Computed properties of MgGeSi2N4 (C2)

The starting structure is that of MgSiN2 (I-42d), with 1/2 of the Mg replaced by Ge in one ordered arrangement.

Method
Structure relaxed by r2SCAN in the program VASP. Also run on that structure: the hybrid HSE06@PBE (GPAW). Relaxed separately: PBE (GPAW).

Computing times, on virtual CPUs of a shared server
Method | k-points | One run
r2SCAN (VASP) | 7×7×3 | not given
r2SCAN (GPAW) | 7×7×3 | 17 min on 8 CPUs
PBE (GPAW) | 7×7×3 | 5 min on 8 CPUs
GLLB-SC (GPAW) | 7×7×3 | 2.8 min on 8 CPUs
LAK (VASP) | 7×7×3 | not given
HSE06@PBE (GPAW) | 4×4×2 | 8.1 min on 4 CPUs
One run is the wall time to compute the 16-atom cell from scratch, at fixed geometry with those k-points, plus any analysis of its bands, orbitals and charges, which differs between methods.

Properties
Band gap (eV): r2SCAN gives 2.09, HSE06@PBE gives 2.59, PBE gives 1.95
Formation energy (eV/atom): r2SCAN gives −0.845, PBE gives −0.617
Volume per atom (Å³): r2SCAN gives 11.30, PBE gives 11.58
Harmonic-mean electron mass (m_e): r2SCAN gives 0.662

In r2SCAN the gap is indirect; the valence edge is mainly N p and Ge s; the conduction edge is mainly Ge p and N s. In GPAW, r2SCAN gives a formation energy of −0.764 eV/atom. Local-orbital PBE in the program SIESTA disagrees on the harmonic-mean electron mass, giving 0.867 m_e.

Stability
At 0 K, the machine-learned potential PET-OMat-S finds it unstable, with imaginary vibration at the zone centre (down to 55i cm⁻¹).

Structure
The crystal is monoclinic (C2). Its primitive cell in extended XYZ format, in Å:
16
Lattice="4.1818 -2.5444 -0.3482 4.1818 2.5444 -0.3482 -4.7408 0 8.8942" pbc="T T T"
N -1.857 0.334 6.777
N 4.182 -1.494 -0.348
N 5.48 0.334 1.421
N 1.024 0.12 6.872
N -0.008 0.36 2.457
N 1.811 -1.051 4.099
N 3.631 0.36 5.741
N 2.599 0.12 1.326
Mg -3.219 -0.44 8.233
Mg 6.842 -0.44 -0.035
Si -0.493 -0.716 7.014
Si 2.191 -0.584 5.744
Si 1.432 -0.584 2.454
Si 4.115 -0.716 1.184
Ge 2.777 2.198 3.198
Ge 0.845 2.198 5